Relaxed structures: LiC

In LiC, one Li atom in 16 was replaced by Na, Mg or Ca. All runs used one cell of 32 atoms, in which the atoms and the lattice relaxed.

LiC (Immm), relaxed in PBEsol (GPAW) (doubtful):
{"group": "Immm", "cell": {"a": 3.598, "b": 4.838, "c": 5.354}, "sites": [["C", "4g", 0, 0.1301, 0], ["Li", "4j", 0, 0.5, 0.2388]]}

Na substituting for Li in LiC (Immm), 1 in 16, relaxed in PBEsol (GPAW):
{"group": "Fmm2", "cell": {"a": 9.717, "b": 14.576, "c": 10.882}, "sites": [["C", "8d", 0.1814, 0, 0.2449], ["C", "8d", 0.1925, 0, 0.7706], ["C", "16e", 0.0648, 0.1261, 0.0015], ["C", "16e", 0.0648, 0.1303, 0.4934], ["C", "16e", 0.1852, 0.2486, 0.7479], ["Li", "4a", 0, 0, 0.1294], ["Li", "4a", 0, 0, 0.3662], ["Li", "4a", 0, 0, 0.8792], ["Li", "8c", 0, 0.2472, 0.8664], ["Li", "8c", 0, 0.2494, 0.1284], ["Li", "16e", 0.2476, 0.1267, 0.1191], ["Li", "16e", 0.2485, 0.1273, 0.8811], ["Na", "4a", 0, 0, 0.6323]]}

Mg substituting for Li in LiC (Immm), 1 in 16, relaxed in PBEsol (GPAW):
{"group": "Fmm2", "cell": {"a": 9.685, "b": 14.214, "c": 10.793}, "sites": [["C", "8d", 0.1832, 0, 0.7448], ["C", "8d", 0.1866, 0, 0.2514], ["C", "16e", 0.0653, 0.1254, 0], ["C", "16e", 0.0657, 0.1243, 0.5009], ["C", "16e", 0.1848, 0.2497, 0.7507], ["Li", "4a", 0, 0, 0.1298], ["Li", "4a", 0, 0, 0.3636], ["Li", "4a", 0, 0, 0.8794], ["Li", "8c", 0, 0.2486, 0.1315], ["Li", "8c", 0, 0.2497, 0.8701], ["Li", "16e", 0.2467, 0.1284, 0.1183], ["Li", "16e", 0.2495, 0.126, 0.8815], ["Mg", "4a", 0, 0, 0.6261]]}

Ca substituting for Li in LiC (Immm), 1 in 16, relaxed in PBEsol (GPAW) (doubtful):
{"group": "Fmm2", "cell": {"a": 9.724, "b": 14.491, "c": 10.998}, "sites": [["C", "8d", 0.1834, 0, 0.2445], ["C", "8d", 0.1904, 0, 0.7717], ["C", "16e", 0.065, 0.1275, 0.0012], ["C", "16e", 0.0654, 0.1301, 0.4939], ["C", "16e", 0.1851, 0.2477, 0.7477], ["Ca", "4a", 0, 0, 0.6325], ["Li", "4a", 0, 0, 0.1284], ["Li", "4a", 0, 0, 0.3591], ["Li", "4a", 0, 0, 0.8912], ["Li", "8c", 0, 0.2473, 0.8667], ["Li", "8c", 0, 0.2485, 0.1289], ["Li", "16e", 0.2432, 0.1316, 0.1169], ["Li", "16e", 0.2476, 0.1285, 0.8817]]}
